Relaxed structures: Sn2ZnO3

Biaxial strain was applied to Sn2ZnO3 in the (001) plane. Positive strain is tensile. Indices refer to the conventional cell of the ordered crystal (C2/m). The atoms and the rest of the lattice relaxed, so that the only stress is the imposed one.

Sn2ZnO3 (C2/m), +1% biaxial strain in the (001) plane, relaxed in r2SCAN (VASP):
{"group": "C2/m", "cell": {"a": 9.598, "b": 5.439, "c": 8.219, "beta": 112.36}, "sites": [["O", "4g", 0, 0.243, 0], ["O", "8j", 0.1303, 0.2451, 0.3485], ["Sn", "4i", 0.0461, 0, 0.8181], ["Sn", "4i", 0.1729, 0.5, 0.5723], ["Zn", "4i", 0.1431, 0.5, 0.1651]]}

Sn2ZnO3 (C2/m), +1% biaxial strain in the (001) plane, relaxed in PBEsol (VASP):
{"group": "C2/m", "cell": {"a": 9.498, "b": 5.438, "c": 8.148, "beta": 111.6}, "sites": [["O", "4g", 0, 0.2439, 0], ["O", "8j", 0.1287, 0.2452, 0.3492], ["Sn", "4i", 0.0483, 0, 0.8169], ["Sn", "4i", 0.1732, 0.5, 0.5764], ["Zn", "4i", 0.1431, 0.5, 0.1656]]}

Sn2ZnO3 (C2/m), +2% biaxial strain in the (001) plane, relaxed in r2SCAN (VASP):
{"group": "C2/m", "cell": {"a": 9.693, "b": 5.492, "c": 8.219, "beta": 112.5}, "sites": [["O", "4g", 0, 0.2427, 0], ["O", "8j", 0.1312, 0.245, 0.3484], ["Sn", "4i", 0.0447, 0, 0.8173], ["Sn", "4i", 0.1734, 0.5, 0.5717], ["Zn", "4i", 0.1399, 0.5, 0.165]]}

Sn2ZnO3 (C2/m), +2% biaxial strain in the (001) plane, relaxed in PBEsol (VASP):
{"group": "C2/m", "cell": {"a": 9.593, "b": 5.492, "c": 8.152, "beta": 111.82}, "sites": [["O", "4g", 0, 0.2436, 0], ["O", "8j", 0.1296, 0.2449, 0.3492], ["Sn", "4i", 0.0471, 0, 0.8164], ["Sn", "4i", 0.1736, 0.5, 0.5755], ["Zn", "4i", 0.1401, 0.5, 0.1659]]}

Sn2ZnO3 (C2/m), +3% biaxial strain in the (001) plane, relaxed in r2SCAN (VASP):
{"group": "C2/m", "cell": {"a": 9.787, "b": 5.546, "c": 8.215, "beta": 112.49}, "sites": [["O", "4g", 0, 0.2422, 0], ["O", "8j", 0.1319, 0.2446, 0.3489], ["Sn", "4i", 0.0437, 0, 0.816], ["Sn", "4i", 0.1743, 0.5, 0.5721], ["Zn", "4i", 0.1334, 0.5, 0.166]]}

Sn2ZnO3 (C2/m), +3% biaxial strain in the (001) plane, relaxed in PBEsol (VASP):
{"group": "C2/m", "cell": {"a": 9.686, "b": 5.546, "c": 8.152, "beta": 111.89}, "sites": [["O", "4g", 0, 0.2433, 0], ["O", "8j", 0.1306, 0.2446, 0.3492], ["Sn", "4i", 0.0456, 0, 0.8154], ["Sn", "4i", 0.1741, 0.5, 0.575], ["Zn", "4i", 0.1361, 0.5, 0.1662]]}

Sn2ZnO3 (C2/m), +3% biaxial strain in the (001) plane, other dimensions held, relaxed in r2SCAN (VASP):
{"group": "C2/m", "cell": {"a": 9.788, "b": 5.546, "c": 8.247, "beta": 112.67}, "sites": [["O", "4g", 0, 0.2422, 0], ["O", "8j", 0.1319, 0.2449, 0.3485], ["Sn", "4i", 0.0437, 0, 0.8168], ["Sn", "4i", 0.1741, 0.5, 0.5712], ["Zn", "4i", 0.1338, 0.5, 0.166]]}

Sn2ZnO3 (C2/m), +3% biaxial strain in the (001) plane, other dimensions held, relaxed in PBEsol (VASP):
{"group": "C2/m", "cell": {"a": 9.687, "b": 5.546, "c": 8.179, "beta": 111.93}, "sites": [["O", "4g", 0, 0.2434, 0], ["O", "8j", 0.1308, 0.2448, 0.3488], ["Sn", "4i", 0.0454, 0, 0.8158], ["Sn", "4i", 0.1739, 0.5, 0.5741], ["Zn", "4i", 0.136, 0.5, 0.1662]]}
